Relaxed structures: Zn2Cd2SSe2Te

In Zn2Cd2SSe2Te, every Zn atom was replaced by Mg, Hg or Pb. Each began in the structure of Zn2Cd2SSe2Te, and the atoms and the lattice relaxed within its symmetry.

Zn2Cd2SSe2Te (Amm2), relaxed in r2SCAN (VASP):
{"group": "Amm2", "cell": {"a": 4.184, "b": 8.363, "c": 12.013}, "sites": [["Cd", "4e", 0.5, 0.231, 0.7485], ["S", "2b", 0.5, 0, 0.8904], ["Se", "4d", 0, 0.2492, 0.1135], ["Te", "2b", 0.5, 0, 0.3823], ["Zn", "2a", 0, 0, 0.508], ["Zn", "2a", 0, 0, 0.995]]}

Zn2Cd2SSe2Te (Amm2), relaxed in vdW-DF-C09 (SIESTA):
{"group": "Amm2", "cell": {"a": 4.187, "b": 8.377, "c": 11.962}, "sites": [["Cd", "4e", 0.5, 0.2301, 0.7487], ["S", "2b", 0.5, 0, 0.8893], ["Se", "4d", 0, 0.2477, 0.1146], ["Te", "2b", 0.5, 0, 0.3812], ["Zn", "2a", 0, 0, 0.5094], ["Zn", "2a", 0, 0, 0.9936]]}

Mg2Cd2SSe2Te (Amm2), relaxed in r2SCAN (VASP):
{"group": "Amm2", "cell": {"a": 4.302, "b": 8.629, "c": 12.152}, "sites": [["Cd", "4e", 0.5, 0.235, 0.7485], ["Mg", "2a", 0, 0, 0.5149], ["Mg", "2a", 0, 0, 0.9903], ["S", "2b", 0.5, 0, 0.8808], ["Se", "4d", 0, 0.2453, 0.1192], ["Te", "2b", 0.5, 0, 0.3786]]}

Mg2Cd2SSe2Te (Amm2), relaxed in vdW-DF-C09 (SIESTA):
{"group": "Amm2", "cell": {"a": 4.306, "b": 8.643, "c": 12.131}, "sites": [["Cd", "4e", 0.5, 0.2341, 0.7486], ["Mg", "2a", 0, 0, 0.5148], ["Mg", "2a", 0, 0, 0.9902], ["S", "2b", 0.5, 0, 0.8794], ["Se", "4d", 0, 0.2446, 0.1205], ["Te", "2b", 0.5, 0, 0.3774]]}

Cd2Hg2SSe2Te (Amm2), relaxed in r2SCAN (VASP):
{"group": "Amm2", "cell": {"a": 4.394, "b": 8.804, "c": 12.354}, "sites": [["Cd", "4e", 0.5, 0.2311, 0.7488], ["Hg", "2a", 0, 0, 0.5076], ["Hg", "2a", 0, 0, 0.9952], ["S", "2b", 0.5, 0, 0.8755], ["Se", "4d", 0, 0.248, 0.1268], ["Te", "2b", 0.5, 0, 0.3705]]}

Cd2Hg2SSe2Te (Amm2), relaxed in vdW-DF-C09 (SIESTA):
{"group": "Amm2", "cell": {"a": 4.376, "b": 8.783, "c": 12.246}, "sites": [["Cd", "4e", 0.5, 0.2355, 0.7486], ["Hg", "2a", 0, 0, 0.5161], ["Hg", "2a", 0, 0, 0.9876], ["S", "2b", 0.5, 0, 0.8712], ["Se", "4d", 0, 0.2408, 0.1263], ["Te", "2b", 0.5, 0, 0.3754]]}

Cd2Pb2SSe2Te (Amm2), unstable to distortion according to a learned potential, relaxed in r2SCAN (VASP):
{"group": "Amm2", "cell": {"a": 4.515, "b": 9.883, "c": 11.626}, "sites": [["Cd", "4e", 0.5, 0.2256, 0.2502], ["Pb", "2a", 0, 0, 0.5859], ["Pb", "2a", 0, 0, 0.9526], ["S", "2b", 0.5, 0, 0.7975], ["Se", "4d", 0, 0.2047, 0.13], ["Te", "2b", 0.5, 0, 0.4035]]}

Cd2Pb2SSe2Te (Amm2), unstable to distortion according to a learned potential, relaxed in PBEsol (GPAW):
{"group": "Amm2", "cell": {"a": 4.458, "b": 9.762, "c": 11.449}, "sites": [["Cd", "4e", 0.5, 0.2242, 0.251], ["Pb", "2a", 0, 0, 0.5895], ["Pb", "2a", 0, 0, 0.9499], ["S", "2b", 0.5, 0, 0.794], ["Se", "4d", 0, 0.2034, 0.1298], ["Te", "2b", 0.5, 0, 0.4052]]}

Cd2Pb2SSe2Te (Amm2), unstable to distortion according to a learned potential, relaxed in vdW-DF-C09 (SIESTA):
{"group": "Amm2", "cell": {"a": 4.479, "b": 9.838, "c": 11.547}, "sites": [["Cd", "4e", 0.5, 0.2225, 0.2522], ["Pb", "2a", 0, 0, 0.5913], ["Pb", "2a", 0, 0, 0.9481], ["S", "2b", 0.5, 0, 0.791], ["Se", "4d", 0, 0.2031, 0.1289], ["Te", "2b", 0.5, 0, 0.4075]]}
